Relaxed structures: InGa3NAs3

One point defect at a time was put into InGa3NAs3: Ga vacancy (next to 4 As); As vacancy (next to 2 Ga and 2 In); In vacancy. The perfect cell has 32 atoms. Its lattice was held, and the atoms relaxed.

InGa3NAs3 (Pm), relaxed in PBEsol:
{"group": "Pm", "cell": {"a": 5.422, "b": 3.843, "c": 7.86, "beta": 90.39}, "sites": [["As", "1a", 0.7446, 0, 0.7356], ["As", "1b", 0.2423, 0.5, 0.4789], ["As", "1b", 0.2874, 0.5, 0.018], ["Ga", "1a", 0.9698, 0, 0.4618], ["Ga", "1b", 0.4746, 0.5, 0.7416], ["Ga", "1b", 0.5663, 0.5, 0.2625], ["In", "1a", 0.971, 0, 0.0354], ["N", "1a", 0.7439, 0, 0.2662]]}

A neutral Ga vacancy (next to 4 As) in InGa3NAs3 (Pm), 32-atom cell, relaxed in r2SCAN:
31
Lattice="-5.4253 7.7227 -0.0211 -5.4253 -7.7227 -0.0211 -5.3955 0 7.8546" pbc="T T T"
As -8.414 1.931 1.762
As -6.845 -3.84 1.946
Ga -2.888 -1.963 1.909
Ga -8.313 -1.899 1.888
As -1.42 -0.021 1.967
As -6.845 0.059 2.01
Ga -2.866 1.931 2.032
As -6.845 3.802 2.01
As -9.543 -1.954 3.97
As -4.118 -1.907 3.992
As -9.548 1.931 3.992
As -9.547 -5.792 4.125
Ga -5.617 -3.801 4.095
Ga -11.042 -0.06 4.073
Ga -5.615 0.014 4.205
Ga -5.615 3.847 4.205
N -6.778 -3.722 5.677
Ga -13.205 -1.988 5.708
Ga -7.78 -1.874 5.729
N -12.203 -0.139 5.656
N -6.861 0.021 5.698
Ga -7.813 1.931 5.736
N -6.861 3.84 5.698
Ga -13.09 1.931 5.782
In -10.953 -4.346 7.465
In -10.968 -0.113 7.472
In -5.527 0.485 7.486
In -10.968 3.974 7.472
As -9.363 -2.198 7.608
As -14.788 -1.663 7.587
As -9.341 1.931 7.666

A neutral Ga vacancy (next to 4 As) in InGa3NAs3 (Pm), 32-atom cell, relaxed in PBEsol:
31
Lattice="-5.4215 7.6863 -0.0185 -5.4215 -7.6863 -0.0185 -5.3954 0 7.842" pbc="T T T"
As -8.428 1.922 1.721
As -6.834 -3.817 1.943
Ga -2.897 -1.956 1.908
Ga -8.318 -1.887 1.889
As -1.412 -0.026 1.961
As -6.843 0.061 2.004
Ga -2.865 1.922 2.038
As -6.843 3.782 2.004
As -9.54 -1.943 3.978
As -4.119 -1.901 3.996
As -9.531 1.922 3.977
As -9.544 -5.765 4.136
Ga -5.614 -3.799 4.096
Ga -11.035 -0.044 4.077
Ga -5.619 0.011 4.203
Ga -5.619 3.832 4.203
N -6.789 -3.755 5.68
Ga -13.188 -1.968 5.708
Ga -7.767 -1.875 5.726
N -12.21 -0.088 5.661
N -6.863 0.014 5.698
Ga -13.053 1.922 5.742
Ga -7.796 1.922 5.728
N -6.863 3.83 5.698
In -10.948 -4.328 7.454
In -10.965 -0.107 7.471
In -5.526 0.485 7.472
In -10.965 3.95 7.471
As -9.365 -2.192 7.59
As -14.787 -1.651 7.572
As -9.328 1.922 7.655

A neutral As vacancy (next to 2 Ga and 2 In) in InGa3NAs3 (Pm), 32-atom cell, relaxed in r2SCAN:
31
Lattice="-5.4253 7.7227 -0.0211 -5.4253 -7.7227 -0.0211 -5.3955 0 7.8546" pbc="T T T"
As -6.801 -7.684 1.961
As -6.854 -3.819 2.009
Ga -8.318 -1.899 1.965
Ga -2.826 -1.896 1.966
As -6.83 0.004 2.041
Ga -2.851 1.954 2.038
As -6.772 3.904 2.056
Ga -8.137 1.976 2.325
As -9.484 5.836 4.002
As -9.5 -1.895 4.071
Ga -11.076 -0.077 4.127
As -9.716 1.985 4.128
As -9.468 -5.794 4.15
Ga -5.683 -3.674 4.188
Ga -5.575 0.051 4.215
Ga -10.949 -3.858 4.251
N -6.687 -3.291 5.737
N -12.202 -0.375 5.727
Ga -13.2 -2.163 5.771
Ga -7.706 -1.679 5.811
N -6.797 0.177 5.756
Ga -7.819 1.952 5.787
N -6.805 3.774 5.76
Ga -13.528 1.053 6.08
In -10.813 -7.194 7.519
In -11.035 4.015 7.479
In -10.893 -4.272 7.568
In -10.925 -0.142 7.557
As -9.286 -2.153 7.668
As -14.744 -1.718 7.652
As -9.38 1.974 7.699

A neutral As vacancy (next to 2 Ga and 2 In) in InGa3NAs3 (Pm), 32-atom cell, relaxed in PBEsol:
31
Lattice="-5.4215 7.6863 -0.0185 -5.4215 -7.6863 -0.0185 -5.3954 0 7.842" pbc="T T T"
As -6.795 -7.647 1.959
As -6.845 -3.796 1.994
Ga -8.324 -1.887 1.96
Ga -2.831 -1.889 1.962
As -6.816 0.002 2.038
Ga -2.86 1.947 2.041
As -6.76 3.885 2.053
Ga -8.162 1.965 2.273
As -9.479 5.809 4.004
As -9.495 -1.882 4.071
Ga -11.083 -0.073 4.137
As -9.713 1.976 4.119
As -9.434 -5.76 4.18
Ga -10.942 -3.848 4.247
Ga -5.689 -3.662 4.178
Ga -5.566 0.064 4.212
N -6.701 -3.285 5.725
N -12.196 -0.381 5.737
N -6.796 0.182 5.747
Ga -13.182 -2.156 5.765
Ga -7.696 -1.657 5.796
Ga -7.81 1.95 5.769
N -6.801 3.75 5.752
Ga -13.513 1.06 6.155
In -10.82 -7.159 7.509
In -10.88 -4.265 7.55
In -11.042 3.992 7.466
As -9.272 -2.157 7.646
As -14.742 -1.704 7.631
In -10.913 -0.154 7.551
As -9.378 1.966 7.681

A neutral In vacancy in InGa3NAs3 (Pm), 32-atom cell, relaxed in r2SCAN (doubtful: the result may have an error that comes from the set-up or the analysis):
31
Lattice="-5.4253 7.7227 -0.0211 -5.4253 -7.7227 -0.0211 -5.3955 0 7.8546" pbc="T T T"
As -12.085 0 1.886
As -6.84 -3.853 2.042
Ga -2.786 -1.853 2.034
Ga -8.232 -1.838 1.99
Ga -8.232 1.838 1.99
Ga -2.786 1.853 2.034
As -6.84 3.853 2.042
As -6.66 0 2.087
As -9.547 -1.932 4.034
As -9.547 1.932 4.034
As -9.486 -5.792 4.086
Ga -11.06 0 4.111
As -9.486 5.792 4.086
Ga -11.029 -3.875 4.202
Ga -11.029 3.875 4.202
Ga -5.556 0 4.319
N -6.948 0 5.593
N -12.162 0 5.732
N -6.792 -3.794 5.774
Ga -13.191 -1.835 5.838
Ga -7.788 -1.789 5.776
Ga -13.191 1.835 5.838
Ga -7.788 1.789 5.776
N -6.792 3.794 5.774
In -10.886 0 7.546
In -10.992 -4.121 7.554
In -10.992 4.121 7.554
As -9.277 -2.087 7.709
As -14.77 -1.347 7.725
As -14.77 1.347 7.725
As -9.277 2.087 7.709

A neutral In vacancy in InGa3NAs3 (Pm), 32-atom cell, relaxed in PBEsol (doubtful: the result may have an error that comes from the set-up or the analysis):
31
Lattice="-5.4215 7.6863 -0.0185 -5.4215 -7.6863 -0.0185 -5.3954 0 7.842" pbc="T T T"
As -12.026 0 1.849
As -6.841 -3.835 2.039
Ga -8.244 -1.827 1.983
Ga -2.78 -1.823 2.032
Ga -8.244 1.827 1.983
Ga -2.78 1.823 2.032
As -6.841 3.835 2.039
As -6.651 0 2.085
As -9.543 -1.921 4.038
As -9.543 1.921 4.038
As -9.475 -5.764 4.085
Ga -11.07 0 4.112
As -9.475 5.764 4.085
Ga -5.608 -3.828 4.217
Ga -5.608 3.828 4.217
Ga -5.552 0 4.323
N -6.942 0 5.597
N -12.167 0 5.729
N -6.8 -3.779 5.77
Ga -13.173 -1.855 5.844
Ga -7.773 -1.792 5.772
Ga -7.773 1.792 5.772
Ga -13.173 1.855 5.844
N -6.8 3.779 5.77
In -10.986 -4.106 7.547
In -10.89 0 7.528
In -10.986 4.106 7.547
As -9.272 -2.078 7.698
As -14.778 -1.339 7.707
As -14.778 1.339 7.707
As -9.272 2.078 7.698
